Relaxed structures: Ga2SeS

One point defect at a time was put into a sheet of Ga2SeS: Se vacancy; S-on-Se antisite; Ga-on-Se antisite. The perfect cell has 32 atoms. Its lattice was held, and the atoms relaxed.

A sheet of Ga2SeS, relaxed in PBEsol (GPAW):
32
Lattice="7.3628 6.3651 0 -7.3628 6.3651 0 0 0 17.8528" pbc="T T F"
Se 0 1.101 6.488
Se -3.681 7.466 6.488
Se 0 7.466 6.488
Se 3.681 7.466 6.488
S -1.841 4.281 6.651
S 1.841 4.281 6.651
S -1.841 10.646 6.651
S 1.841 10.646 6.651
Ga -1.841 2.179 7.708
Ga 1.841 2.179 7.708
Ga -3.681 5.324 7.707
Ga 0 5.324 7.707
Ga 3.681 5.324 7.707
Ga -1.841 8.544 7.708
Ga 1.841 8.544 7.708
Ga 0 11.689 7.707
Ga -1.841 2.173 10.146
Ga 1.841 2.173 10.146
Ga -3.681 5.318 10.145
Ga 0 5.318 10.145
Ga 3.681 5.318 10.145
Ga -1.841 8.538 10.146
Ga 1.841 8.538 10.146
Ga 0 11.683 10.145
S -3.681 3.215 11.202
S 0 3.215 11.202
S 3.681 3.215 11.202
S 0 9.58 11.202
Se -5.522 6.396 11.365
Se -1.841 6.396 11.365
Se 1.841 6.396 11.365
Se 5.522 6.396 11.365

A neutral Se vacancy in a sheet of Ga2SeS, 32-atom cell, relaxed in PBEsol (GPAW):
31
Lattice="7.3628 6.3651 0 -7.3628 6.3651 0 0 0 17.8528" pbc="T T F"
Se -3.817 7.475 6.519
Se 0 7.454 6.474
Se 3.817 7.475 6.519
S -1.795 4.177 6.699
S 1.795 4.177 6.699
S -1.791 10.739 6.674
S 1.791 10.739 6.674
Ga -1.503 2.013 7.713
Ga 1.503 2.013 7.713
Ga -3.657 5.304 7.696
Ga 0 5.309 7.712
Ga 3.657 5.304 7.696
Ga -1.877 8.572 7.652
Ga 1.877 8.572 7.652
Ga 0 11.914 7.74
Ga -3.67 5.33 10.134
Ga 3.67 5.33 10.134
Ga -1.864 8.536 10.087
Ga 1.864 8.536 10.087
Ga -1.777 2.151 10.164
Ga 1.777 2.151 10.164
Ga 0 5.319 10.153
Ga 0 11.763 10.201
S -3.658 3.206 11.141
S 3.658 3.206 11.141
S 0 9.594 11.092
S 0 3.245 11.279
Se -5.491 6.386 11.422
Se -1.84 6.424 11.354
Se 1.84 6.424 11.354
Se 5.491 6.386 11.422

A neutral S-on-Se antisite in a sheet of Ga2SeS, 32-atom cell, relaxed in PBEsol (GPAW):
32
Lattice="7.3628 6.3651 0 -7.3628 6.3651 0 0 0 17.8528" pbc="T T F"
Se -3.697 7.465 6.485
Se 0 7.465 6.483
Se 3.697 7.465 6.485
S 0 1.1 6.644
S -1.831 4.259 6.648
S 1.831 4.259 6.648
S -1.831 10.669 6.643
S 1.831 10.669 6.643
Ga -1.812 2.156 7.712
Ga 1.812 2.156 7.712
Ga -3.674 5.316 7.698
Ga 0 5.319 7.701
Ga 3.674 5.316 7.698
Ga -1.845 8.557 7.692
Ga 1.845 8.557 7.692
Ga 0 11.724 7.711
Ga -3.68 5.317 10.137
Ga 0 5.316 10.139
Ga 3.68 5.317 10.137
Ga -1.843 8.542 10.132
Ga 1.843 8.542 10.132
Ga 0 11.687 10.148
Ga -1.837 2.17 10.15
Ga 1.837 2.17 10.15
S -3.681 3.215 11.195
S 0 3.218 11.207
S 3.681 3.215 11.195
S 0 9.579 11.189
Se -5.518 6.392 11.368
Se -1.84 6.4 11.353
Se 1.84 6.4 11.353
Se 5.518 6.392 11.368

A neutral Ga-on-Se antisite in a sheet of Ga2SeS, 32-atom cell, spin-polarized, relaxed in PBEsol (GPAW):
32
Lattice="7.3628 6.3651 0 -7.3628 6.3651 0 0 0 17.8528" pbc="T T F"
Se -3.748 7.482 6.479
Se 0 7.485 6.492
Se 3.748 7.482 6.479
S -1.878 4.426 6.586
S 1.878 4.426 6.586
S -1.894 10.534 6.576
S 1.894 10.534 6.576
Ga 0 1.048 7.033
Ga 0 11.482 7.593
Ga -1.902 2.401 7.703
Ga 1.902 2.401 7.703
Ga -3.753 5.345 7.69
Ga 3.753 5.345 7.69
Ga 0 5.354 7.691
Ga -1.876 8.506 7.714
Ga 1.876 8.506 7.714
Ga -3.704 5.293 10.131
Ga 0 5.295 10.133
Ga 3.704 5.293 10.131
Ga 0 11.568 10.066
Ga -1.861 2.209 10.161
Ga 1.861 2.209 10.161
Ga -1.841 8.52 10.16
Ga 1.841 8.52 10.16
S -3.71 3.218 11.245
S 0 3.217 11.219
S 3.71 3.218 11.245
Se -5.56 6.387 11.294
Se -1.854 6.362 11.343
Se 1.854 6.362 11.343
Se 5.56 6.387 11.294
S 0 9.519 11.251
